Relaxed structures: BaAu2Ga2

Films of BaAu2Ga2 with (100) faces were cut to different thicknesses. Each has the bulk's composition, and bare surfaces. Indices refer to the conventional cell of the ordered crystal (I4/mmm). The in-plane lattice was held at the bulk's, and all atoms relaxed.

BaAu2Ga2 (I4/mmm), relaxed in PBEsol:
{"group": "I4/mmm", "cell": {"a": 4.532, "c": 10.922}, "sites": [["Au", "4e", 0, 0, 0.3704], ["Ba", "2a", 0, 0, 0], ["Ga", "4d", 0, 0.5, 0.25]]}

BaAu2Ga2 (I4/mmm), relaxed in r2SCAN+D3(BJ)-ATM+SOC:
{"group": "I4/mmm", "cell": {"a": 4.548, "c": 10.958}, "sites": [["Au", "4e", 0, 0, 0.3677], ["Ba", "2a", 0, 0, 0], ["Ga", "4d", 0, 0.5, 0.25]]}

The (100) surface of BaAu2Ga2 (I4/mmm), 4.5 Å film, relaxed in r2SCAN:
10
Lattice="11.0725 0 0 0 4.5782 0 0 0 15.2653" pbc="T T F"
Ga 2.541 0 6.335
Ga 8.532 0 6.335
Ba 5.536 2.289 6.396
Au 1.43 2.289 6.784
Au 9.642 2.289 6.784
Au 4.106 0 8.482
Au 6.967 0 8.482
Ba 0 0 8.869
Ga 2.996 2.289 8.931
Ga 8.077 2.289 8.931

The (100) surface of BaAu2Ga2 (I4/mmm), 4.5 Å film, relaxed in PBEsol:
10
Lattice="10.9208 0 0 0 4.532 0 0 0 15.2653" pbc="T T F"
Ga 2.507 0 6.338
Ga 8.414 0 6.338
Ba 5.46 2.266 6.446
Au 1.403 2.266 6.773
Au 9.518 2.266 6.773
Au 4.057 0 8.492
Au 6.864 0 8.492
Ba 0 0 8.82
Ga 2.953 2.266 8.928
Ga 7.968 2.266 8.928

The (100) surface of BaAu2Ga2 (I4/mmm), 6.8 Å film, relaxed in r2SCAN:
15
Lattice="11.0725 0 0 0 4.5782 0 0 0 17.5305" pbc="T T F"
Ba 5.536 2.289 6.512
Ga 2.655 0 6.559
Ga 8.418 0 6.559
Au 1.425 2.289 6.677
Au 9.648 2.289 6.677
Ba 0 0 8.765
Au 4.137 0 8.765
Au 6.935 0 8.765
Ga 2.96 2.289 8.765
Ga 8.112 2.289 8.765
Au 1.425 2.289 10.853
Au 9.648 2.289 10.853
Ga 2.655 0 10.971
Ga 8.418 0 10.971
Ba 5.536 2.289 11.018

The (100) surface of BaAu2Ga2 (I4/mmm), 6.8 Å film, relaxed in PBEsol:
15
Lattice="10.9208 0 0 0 4.532 0 0 0 17.5305" pbc="T T F"
Ga 2.612 0 6.568
Ga 8.309 0 6.568
Ba 5.46 2.266 6.554
Au 1.387 2.266 6.672
Au 9.534 2.266 6.672
Ba 0 0 8.765
Au 4.09 0 8.765
Au 6.831 0 8.765
Ga 2.904 2.266 8.765
Ga 8.017 2.266 8.765
Au 1.387 2.266 10.859
Au 9.534 2.266 10.859
Ga 2.612 0 10.962
Ga 8.309 0 10.962
Ba 5.46 2.266 10.976

The (100) surface of BaAu2Ga2 (I4/mmm), 9.1 Å film, relaxed in r2SCAN:
20
Lattice="11.0725 0 0 0 4.5782 0 0 0 19.7958" pbc="T T F"
Ga 2.669 0 6.458
Ga 8.404 0 6.458
Ba 5.536 2.289 6.502
Au 1.453 2.289 6.629
Au 9.62 2.289 6.629
Au 4.092 0 8.703
Au 6.98 0 8.703
Ba 0 0 8.806
Ga 2.83 2.289 8.836
Ga 8.243 2.289 8.836
Ga 2.706 0 10.959
Ga 8.366 0 10.959
Ba 5.536 2.289 10.99
Au 1.444 2.289 11.093
Au 9.628 2.289 11.093
Au 4.084 0 13.167
Au 6.989 0 13.167
Ba 0 0 13.293
Ga 2.868 2.289 13.338
Ga 8.205 2.289 13.338

The (100) surface of BaAu2Ga2 (I4/mmm), 9.1 Å film, relaxed in PBEsol:
20
Lattice="10.9208 0 0 0 4.532 0 0 0 19.7958" pbc="T T F"
Ga 2.607 0 6.505
Ga 8.314 0 6.505
Au 1.401 2.266 6.636
Ba 5.46 2.266 6.563
Au 9.52 2.266 6.636
Au 4.059 0 8.715
Au 6.862 0 8.715
Ba 0 0 8.82
Ga 2.782 2.266 8.837
Ga 8.139 2.266 8.837
Ga 2.679 0 10.959
Ga 8.242 0 10.959
Ba 5.46 2.266 10.976
Au 1.402 2.266 11.081
Au 9.519 2.266 11.081
Ba 0 0 13.233
Au 4.059 0 13.16
Au 6.861 0 13.16
Ga 2.854 2.266 13.291
Ga 8.067 2.266 13.291

The (100) surface of BaAu2Ga2 (I4/mmm), 9.1 Å film, relaxed in r2SCAN+D3(BJ)-ATM+SOC:
20
Lattice="10.9598 0 0 0 4.5481 0 0 0 19.7958" pbc="T T F"
Ga 2.633 0 6.465
Ga 8.327 0 6.465
Ba 5.48 2.274 6.496
Au 1.423 2.274 6.636
Au 9.536 2.274 6.636
Au 4.054 0 8.709
Au 6.906 0 8.709
Ba 0 0 8.813
Ga 2.798 2.274 8.833
Ga 8.162 2.274 8.833
Ga 2.682 0 10.963
Ga 8.278 0 10.963
Ba 5.48 2.274 10.982
Au 1.426 2.274 11.087
Au 9.534 2.274 11.087
Au 4.057 0 13.16
Au 6.903 0 13.16
Ba 0 0 13.3
Ga 2.847 2.274 13.33
Ga 8.113 2.274 13.33
